K3GaH2F4 (C2/m)

K3GaH2F4 was modelled from K3ScF6 (C2/m) by replacing 33.3% of the F by H in an ordered pattern, then replacing Sc by Ga.

Our DFT code relaxed the cell in HSE06, with our DFT code's soft PAW datasets, plane waves to 420 eV, Gaussian smearing of 0.02 eV. A copy was also relaxed with r2SCAN (our DFT code), the machine-learned potential PET-MAD-S 1.6 and r2SCAN+rVV10 (our DFT code).

Computing times, on virtual CPUs of a shared AMD EPYC server
Method | k-points | One run
HSE06 (our DFT code) | 5×5×5 | 54 s on 2 CPUs
r2SCAN (our DFT code) | 5×5×5 | 40 s on 1 CPU
r2SCAN+rVV10 (our DFT code) | 5×5×5 | 26 s on 1 CPU
TM (VASP) | 5×5×5 | not given
B3PW91 (VASP) | 3×3×3 | not given
HSE06+BSE (VASP) | 5×5×5 | not given
PET-MAD-S 1.6 | n/a | under 1 s on 1 CPU
One run is the wall time to compute the 10-atom cell from scratch, at fixed geometry with those k-points, plus any analysis of its bands, orbitals and charges, which differs between methods. The time of a method with +BSE in its name includes its semilocal bands and screening, but not the run whose gap it borrows.

A machine-learned potential finds that this structure, once disturbed, distorts and gains at least 15 meV per atom.

The crystal is monoclinic (C2/m). Its primitive cell in extended XYZ format, in Å:
10
Lattice="5.2865 -3.2116 -0.2978 5.2865 3.2116 -0.2978 -3.8409 0 5.0204" pbc="T T T"
H 2.39 0 0.939
H 4.342 0 3.486
F 4.513 -1.418 1.311
F 2.219 1.418 3.114
F 2.219 -1.418 3.114
F 4.513 1.418 1.311
K 0 0 0
K -0.109 0 3.567
K 6.841 0 0.858
Ga 3.366 0 2.212

Ga has 4 F at 2.03 and 2 H at 1.60 Å.

At 0 K, PBEsol in our DFT code finds it unstable against strain.

Property | HSE06 | r2SCAN | PET-MAD-S 1.6 | r2SCAN+rVV10
Band gap (eV) | 7.14 | 6.27 | n/a | 6.29
Formation energy (eV/atom) | −2.025 | −2.130 | −2.133 | −2.159
Volume per atom (Å³) | 16.31 | 15.80 | 15.91 | 15.43
Harmonic-mean electron mass (m_e) | n/a | 1.145 | n/a | 1.163
Harmonic-mean hole mass (m_e) | n/a | 2.52 | n/a | 2.37
Highest TO phonon at Γ (cm⁻¹) | n/a | n/a | 1785 | n/a

In HSE06 the gap is indirect. Excitons were added by the Bethe-Salpeter equation (HSE06+BSE, in VASP), on PBEsol bands moved rigidly to the gap of HSE06. In tests, such excitons' binding energies lay up to 35% above those of published calculations. The ions are held still. In a polar crystal their screening weakens the real binding, at times severalfold if it is well under 1 eV. The equation's k-mesh and limited bands can put its refractive index 5% off, or 10% near the absorption edge. HSE06's gap is often 1 to 3 eV too narrow in a wide-gap crystal, and about 1 eV in a thin film, which puts the excitons too low by as much, and an index up to 15% too high. In HSE06+BSE, the lowest direct exciton's binding energy is 1.79 eV, the lowest bright exciton's energy is 5.43 eV and the mean refractive index at 589 nm is 1.59. The binding energy counts from the smallest direct gap, and that exciton is bright.